Relaxed structures: ZrGeO4

In ZrGeO4, one Ge atom in 4 was replaced by Mn or Pb. All runs used one cell of 24 atoms, in which the atoms and the lattice relaxed.

ZrGeO4 (I41/a), relaxed in vdW-DF3-opt1 (Quantum ESPRESSO):
{"group": "I4_1/a", "origin": 2, "cell": {"a": 4.872, "c": 10.557}, "sites": [["Ge", "4a", 0, 0.25, 0.125], ["O", "16f", 0.1733, 0.4827, 0.7924], ["Zr", "4b", 0, 0.25, 0.625]]}

ZrGeO4 (I41/a), relaxed in r2SCANh (our DFT code):
{"group": "I4_1/a", "origin": 2, "cell": {"a": 4.86, "c": 10.559}, "sites": [["Ge", "4a", 0, 0.25, 0.125], ["O", "16f", 0.1715, 0.4836, 0.7934], ["Zr", "4b", 0, 0.25, 0.625]]}

Mn substituting for Ge in ZrGeO4 (I41/a), 1 in 4, spin-polarized, relaxed in HSE06 (our DFT code):
24
Lattice="-2.5284 2.4619 5.2419 2.5284 -2.4619 5.2419 4.8111 4.6775 0" pbc="T T T"
Ge 2.418 2.349 0.068
O 3.654 3.814 1.733
O 0.982 0.852 1.803
Zr 4.873 2.277 2.66
Zr -0.061 2.4 2.679
O 1.707 -1.262 3.427
O 3.227 1.138 3.427
O 1.551 3.504 3.51
O 3.137 5.974 3.51
O 0.785 1.28 4.435
O 4.013 3.403 4.375
Zr 2.517 -2.391 5.215
Zr 2.417 2.268 5.215
Ge 4.798 4.667 5.31
O 1.289 -0.894 6.107
O 3.645 0.771 6.107
O 1.093 3.807 6.181
O 3.595 5.671 6.181
O 1.423 1.486 7.045
O 3.562 3.202 6.975
Mn -0.061 2.4 7.537
Ge 4.873 2.277 7.772
O 3.204 3.613 9.617
O 1.621 1.058 9.677

Mn substituting for Ge in ZrGeO4 (I41/a), 1 in 4, spin-polarized, relaxed in PBEsol (our DFT code):
24
Lattice="-2.5488 2.4725 5.2235 2.5488 -2.4725 5.2235 4.7985 4.6448 0" pbc="T T T"
Ge 2.419 2.339 0.101
O 3.64 3.758 1.701
O 0.987 0.858 1.788
Zr 4.873 2.247 2.663
Zr -0.075 2.397 2.675
O 1.721 -1.269 3.427
O 3.227 1.119 3.427
O 1.535 3.495 3.51
O 3.113 5.945 3.51
O 4.002 3.379 4.342
O 0.776 1.265 4.408
Zr 2.542 -2.401 5.182
Zr 2.406 2.25 5.182
Ge 4.778 4.628 5.325
O 1.296 -0.924 6.107
O 3.652 0.774 6.107
O 1.073 3.765 6.176
O 3.575 5.675 6.176
O 3.558 3.209 6.924
O 1.412 1.464 7.011
Mn -0.075 2.397 7.493
Ge 4.873 2.247 7.711
O 1.623 1.057 9.631
O 3.195 3.589 9.565

Mn substituting for Ge in ZrGeO4 (I41/a), 1 in 4, spin-polarized, relaxed in r2SCAN (our DFT code):
24
Lattice="-2.5352 2.4676 5.2598 2.5352 -2.4676 5.2598 4.8248 4.6891 0" pbc="T T T"
Ge 2.424 2.353 0.068
O 3.665 3.825 1.741
O 0.984 0.853 1.809
Zr 4.886 2.283 2.67
Zr -0.061 2.406 2.687
O 1.71 -1.266 3.442
O 3.238 1.143 3.442
O 1.556 3.515 3.523
O 3.146 5.986 3.523
O 0.788 1.281 4.448
O 4.024 3.417 4.391
Zr 2.522 -2.398 5.231
Zr 2.426 2.274 5.231
Ge 4.813 4.681 5.328
O 1.291 -0.894 6.127
O 3.657 0.771 6.127
O 1.095 3.816 6.201
O 3.607 5.685 6.201
O 3.572 3.209 7.001
O 1.429 1.491 7.069
Mn -0.061 2.406 7.561
Ge 4.886 2.283 7.799
O 1.624 1.063 9.708
O 3.213 3.617 9.65

Mn substituting for Ge in ZrGeO4 (I41/a), 1 in 4, spin-polarized, relaxed in r2SCAN+rVV10 (our DFT code):
24
Lattice="-2.5348 2.4645 5.2402 2.5348 -2.4645 5.2402 4.8136 4.6725 0" pbc="T T T"
Ge 2.42 2.346 0.073
O 3.653 3.806 1.727
O 0.981 0.851 1.801
Zr 4.878 2.272 2.661
Zr -0.064 2.4 2.68
O 1.711 -1.263 3.434
O 3.231 1.134 3.434
O 1.551 3.508 3.514
O 3.134 5.965 3.514
O 0.784 1.275 4.428
O 4.016 3.405 4.368
Zr 2.521 -2.394 5.208
Zr 2.42 2.266 5.208
Ge 4.8 4.662 5.313
O 1.288 -0.896 6.111
O 3.654 0.768 6.111
O 1.087 3.8 6.182
O 3.599 5.674 6.182
O 1.426 1.485 7.041
O 3.567 3.203 6.967
Mn -0.064 2.4 7.528
Ge 4.878 2.272 7.762
O 3.204 3.604 9.608
O 1.623 1.061 9.668

Mn substituting for Ge in ZrGeO4 (I41/a), 1 in 4, spin-polarized, relaxed in r2SCANh (our DFT code):
24
Lattice="-2.5278 2.4604 5.2437 2.5278 -2.4604 5.2437 4.8132 4.678 0" pbc="T T T"
Ge 2.418 2.348 0.065
O 3.654 3.818 1.736
O 0.981 0.85 1.805
Zr 4.874 2.278 2.66
Zr -0.061 2.4 2.68
O 1.707 -1.26 3.431
O 3.227 1.139 3.431
O 1.555 3.507 3.512
O 3.137 5.971 3.512
O 0.785 1.278 4.435
O 4.016 3.408 4.378
Zr 2.514 -2.39 5.216
Zr 2.42 2.269 5.216
Ge 4.802 4.669 5.309
O 1.286 -0.888 6.107
O 3.648 0.767 6.107
O 1.091 3.808 6.181
O 3.601 5.669 6.181
O 1.426 1.489 7.048
O 3.566 3.199 6.98
Mn -0.061 2.4 7.538
Ge 4.874 2.278 7.777
O 3.203 3.609 9.621
O 1.622 1.061 9.679

Pb substituting for Ge in ZrGeO4 (I41/a), 1 in 4, relaxed in HSE06 (our DFT code):
24
Lattice="-2.4685 2.4757 5.2964 2.4685 -2.4757 5.2964 4.9594 4.9737 0" pbc="T T T"
O 0.964 0.919 1.687
O 3.799 4.108 1.8
Pb 2.474 0.006 2.665
Zr 4.954 2.492 2.661
Ge 2.485 4.968 2.674
O 1.618 3.652 3.515
O 3.353 6.284 3.515
O 1.542 -1.534 3.589
O 3.406 1.545 3.589
O 0.923 1.275 4.381
O 4.085 3.735 4.452
Ge 0.009 0.039 5.288
Zr 2.555 2.514 5.307
Zr 7.352 2.471 5.307
Ge 0.003 4.924 5.288
O 1.267 -0.855 6.145
O 3.681 0.866 6.145
O 1.258 4.043 6.194
O 3.712 5.893 6.194
O 1.516 1.568 6.984
O 3.64 3.353 7.097
Zr 2.474 0.006 7.915
O 1.556 1.212 9.678
O 3.354 3.725 9.748

Pb substituting for Ge in ZrGeO4 (I41/a), 1 in 4, relaxed in PBEsol (our DFT code):
24
Lattice="-2.4681 2.4786 5.291 2.4681 -2.4786 5.291 4.9675 4.9884 0" pbc="T T T"
O 0.967 0.936 1.664
O 3.809 4.111 1.789
Pb 2.476 0.008 2.675
Zr 4.96 2.502 2.654
Ge 2.492 4.981 2.68
O 1.607 3.656 3.522
O 3.376 6.305 3.522
O 3.424 1.563 3.601
O 6.496 3.441 3.601
O 0.942 1.28 4.362
O 4.076 3.756 4.432
Ge 0.012 0.042 5.281
Zr 2.559 2.527 5.304
Zr 7.361 2.477 5.304
Ge 0.004 4.931 5.281
O 1.268 -0.869 6.152
O 3.684 0.885 6.152
O 1.265 4.043 6.198
O 3.718 5.918 6.198
O 1.517 1.559 6.955
O 3.643 3.372 7.08
Zr 2.476 0.008 7.905
O 1.542 1.215 9.653
O 3.375 3.727 9.723

Pb substituting for Ge in ZrGeO4 (I41/a), 1 in 4, relaxed in r2SCAN (our DFT code):
24
Lattice="-2.4744 2.4832 5.3166 2.4744 -2.4832 5.3166 4.9742 4.9917 0" pbc="T T T"
O 0.962 0.925 1.69
O 3.808 4.122 1.808
Pb 2.481 0.006 2.68
Zr 4.968 2.502 2.668
Ge 2.493 4.985 2.687
O 1.621 3.667 3.527
O 3.365 6.304 3.527
O 3.419 1.561 3.604
O 6.516 3.443 3.604
O 0.931 1.276 4.396
O 4.095 3.757 4.47
Ge 0.01 0.041 5.308
Zr 2.565 2.526 5.329
Zr 7.371 2.478 5.329
Ge 0.002 4.938 5.308
O 1.268 -0.859 6.168
O 3.694 0.871 6.168
O 1.258 4.053 6.217
O 3.729 5.917 6.217
O 1.525 1.571 7.007
O 3.653 3.365 7.125
Zr 2.481 0.006 7.946
O 1.556 1.22 9.713
O 3.366 3.731 9.787

Pb substituting for Ge in ZrGeO4 (I41/a), 1 in 4, relaxed in vdW-DF3-opt1 (Quantum ESPRESSO):
24
Lattice="-2.4733 2.4835 5.3021 2.4733 -2.4835 5.3021 4.9755 4.9958 0" pbc="T T T"
O 0.959 0.934 1.67
O 3.814 4.12 1.794
Pb 2.481 0.007 2.68
Zr 4.968 2.505 2.657
Ge 2.495 4.989 2.683
O 1.615 3.662 3.527
O 3.375 6.315 3.527
O 3.427 1.573 3.608
O 6.509 3.437 3.608
O 0.938 1.286 4.377
O 4.089 3.762 4.443
Ge 0.012 0.042 5.293
Zr 2.564 2.534 5.315
Zr 7.372 2.476 5.315
Ge 0.002 4.939 5.293
O 1.271 -0.867 6.162
O 3.691 0.881 6.162
O 1.268 4.055 6.209
O 3.722 5.923 6.209
O 1.529 1.564 6.972
O 3.649 3.374 7.096
Zr 2.481 0.007 7.925
O 1.55 1.212 9.679
O 3.374 3.731 9.746

Pb substituting for Ge in ZrGeO4 (I41/a), 1 in 4, relaxed in r2SCAN+rVV10 (our DFT code):
24
Lattice="-2.4696 2.4784 5.297 2.4696 -2.4784 5.297 4.9649 4.9826 0" pbc="T T T"
O 0.963 0.923 1.679
O 3.8 4.114 1.797
Pb 2.476 0.006 2.672
Zr 4.958 2.498 2.657
Ge 2.489 4.976 2.677
O 1.617 3.66 3.519
O 3.36 6.292 3.519
O 1.539 -1.544 3.595
O 3.413 1.557 3.595
O 0.931 1.274 4.376
O 4.088 3.752 4.447
Ge 0.011 0.041 5.288
Zr 2.559 2.523 5.309
Zr 7.358 2.472 5.309
Ge 0.002 4.929 5.288
O 1.265 -0.858 6.15
O 3.687 0.871 6.15
O 1.256 4.047 6.199
O 3.722 5.905 6.199
O 1.52 1.568 6.976
O 3.648 3.36 7.094
Zr 2.476 0.006 7.917
O 1.552 1.217 9.673
O 3.36 3.722 9.744

Pb substituting for Ge in ZrGeO4 (I41/a), 1 in 4, relaxed in r2SCANh (our DFT code):
24
Lattice="-2.4685 2.4761 5.2976 2.4685 -2.4761 5.2976 4.9599 4.9751 0" pbc="T T T"
O 0.961 0.918 1.688
O 3.796 4.111 1.801
Pb 2.474 0.006 2.667
Zr 4.954 2.493 2.66
Ge 2.486 4.969 2.675
O 1.62 3.657 3.515
O 3.352 6.282 3.515
O 1.543 -1.539 3.589
O 3.405 1.55 3.589
O 0.924 1.272 4.382
O 4.088 3.741 4.453
Ge 0.01 0.039 5.289
Zr 2.556 2.517 5.309
Zr 7.352 2.47 5.309
Ge 0.001 4.924 5.289
O 1.265 -0.853 6.146
O 3.684 0.864 6.146
O 1.254 4.045 6.195
O 3.718 5.894 6.195
O 1.519 1.57 6.985
O 3.644 3.352 7.099
Zr 2.474 0.006 7.918
O 1.556 1.215 9.68
O 3.351 3.721 9.751
